Relaxed structures: BaSrHfZrO6

A uniaxial stress strained BaSrHfZrO6 along [001]. Positive strain is tensile. Indices refer to the conventional cell of the ordered crystal (Pmmm). On the tetragonal axes of the simpler crystal in which Sr and Ba aren't told apart, [001] is of the type <100>. The atoms and the rest of the lattice relaxed, so that the only stress is the imposed one.

BaSrHfZrO6 (Pmmm), -0.5% uniaxial strain along [001], relaxed in PBEsol:
{"group": "Pmmm", "cell": {"a": 4.145, "b": 5.833, "c": 5.872}, "sites": [["Ba", "1e", 0, 0.5, 0], ["Hf", "1b", 0.5, 0, 0], ["O", "1a", 0, 0, 0], ["O", "1g", 0, 0.5, 0.5], ["O", "4v", 0.5, 0.2466, 0.2519], ["Sr", "1c", 0, 0, 0.5], ["Zr", "1h", 0.5, 0.5, 0.5]]}

BaSrHfZrO6 (Pmmm), +0.5% uniaxial strain along [001], relaxed in PBEsol:
{"group": "Pmmm", "cell": {"a": 4.139, "b": 5.848, "c": 5.891}, "sites": [["Ba", "1c", 0, 0, 0.5], ["Hf", "1b", 0.5, 0, 0], ["O", "1a", 0, 0, 0], ["O", "1g", 0, 0.5, 0.5], ["O", "4v", 0.5, 0.2519, 0.2465], ["Sr", "1e", 0, 0.5, 0], ["Zr", "1h", 0.5, 0.5, 0.5]]}

BaSrHfZrO6 (Pmmm), +1% uniaxial strain along [001], relaxed in PBEsol:
{"group": "Pmmm", "cell": {"a": 4.136, "b": 5.837, "c": 5.92}, "sites": [["Ba", "1c", 0, 0, 0.5], ["Hf", "1b", 0.5, 0, 0], ["O", "1a", 0, 0, 0], ["O", "1g", 0, 0.5, 0.5], ["O", "4v", 0.5, 0.252, 0.2465], ["Sr", "1e", 0, 0.5, 0], ["Zr", "1h", 0.5, 0.5, 0.5]]}

BaSrHfZrO6 (Pmmm), +1% uniaxial strain along [001], other dimensions held, relaxed in PBEsol:
{"group": "Pmmm", "cell": {"a": 4.142, "b": 5.86, "c": 5.92}, "sites": [["Ba", "1c", 0, 0, 0.5], ["Hf", "1b", 0.5, 0, 0], ["O", "1a", 0, 0, 0], ["O", "1g", 0, 0.5, 0.5], ["O", "4v", 0.5, 0.2519, 0.2466], ["Sr", "1e", 0, 0.5, 0], ["Zr", "1h", 0.5, 0.5, 0.5]]}
